Monoclinic TlGeVO5 from first principles

The starting structure is that of NaGeTaO5 (C2/c), with Ta replaced by V, and Na replaced by Tl.

VASP relaxed the atoms and the lattice in PBE+U, with PBE PAW potentials (O, V_pv, Ge_d, Tl_d), a 520 eV cutoff, Gaussian smearing of 0.05 eV, U = 3.25 eV on V d and 5×5×4 k-points along the computed cell's own vectors. r2SCAN was run once at that geometry, with no U, from the same starting spins. The spins are collinear and spin–orbit coupling is left out, so no moment has an orbital part. An atom's moment is the part within a sphere round it, so the atoms' moments needn't add up to the cell's. In a test, such moments on V to Ni lay typically 0.2 to 0.4 μB from measured ordered moments. In a test, a search of spin orders like the one below ended with antiparallel spins for three in four known antiferromagnets, and with parallel ones for seven in eight ferromagnets.

Computing times, on virtual CPUs of a shared Intel Xeon server
Method | k-points | Work | Runs | Total CPU time
PBE+U (VASP) | 5×5×4 | 1 cell of 16 atoms, relaxed | 4 | 2.5 h
r2SCAN (VASP) | 5×5×4 | 1 cell of 16 atoms, fixed geometry | 1 | 43 min
A total includes any relaxation, mostly from another method's geometry, and further runs for band edges, spin states, other properties or references, whose cells and meshes can differ.

A machine-learned potential finds that the relaxed structure, once disturbed, distorts and gains about 13 meV per atom or more. In a metal, r2SCAN tends to overstate moments. The PBE+U formation energy is against the pure elements, each relaxed by the same method but with no U on V. It includes the fitted corrections of Wang et al. (2021) that the Materials Project uses: −0.687 eV for each O and −1.700 eV for each V. In a test on known compounds, such values lay typically 0.05 eV per atom from measured enthalpies, and over 0.18 in one case of ten. It doesn't show whether the crystal is stable against other compounds.

The crystal is monoclinic (C2/c). Its 16-atom cell in fractional coordinates:
a, b, c = 5.719, 5.719, 7.275 Å; α, β, γ = 104.6°, 104.6°, 105.4°
O 0.9467 0.0533 0.75
O 0.0533 0.9467 0.25
O 0.6976 0.1125 0.3981
O 0.8875 0.3024 0.1019
O 0.3024 0.8875 0.6019
O 0.1125 0.6976 0.8981
O 0.245 0.3617 0.5882
O 0.6383 0.755 0.9118
O 0.755 0.6383 0.4118
O 0.3617 0.245 0.0882
V 0 0 0.5
V 0 0 0
Ge 0.3184 0.6816 0.75
Ge 0.6816 0.3184 0.25
Tl 0.3249 0.6751 0.25
Tl 0.6751 0.3249 0.75

Spin moments in μB, in the same order of atoms:
PBE+U: −0.10 −0.10 −0.01 −0.01 −0.01 −0.01 −0.02 −0.02 −0.02 −0.02 1.09 1.09 0.00 0.00 −0.01 −0.01
r2SCAN: −0.13 −0.13 0.00 0.00 0.00 0.00 −0.02 −0.02 −0.02 −0.02 1.04 1.04 0.01 0.01 0.01 0.01

Property | Method and value
Net spin moment of the 16-atom cell | PBE+U gives 1.96 μB, r2SCAN gives 1.87 μB
Formation energy | PBE+U gives −1.934 eV/atom
Volume | PBE+U gives 13.04 Å³ per atom

In PBE+U the state given has parallel spins, and no gap or one of under 0.1 eV. Its spins started with sizes of 3 μB on V. The crystal was first relaxed from a start with parallel spins, and one other pattern of signs was then tried at that geometry. The first state is the one given. The other had antiparallel spins that cancel, and lay 2 meV per atom of V above it. So small a difference leaves the true order open. The relaxation kept the symmetry of the atoms and their starting spins. Any distortions of under 0.02 Å were then averaged out.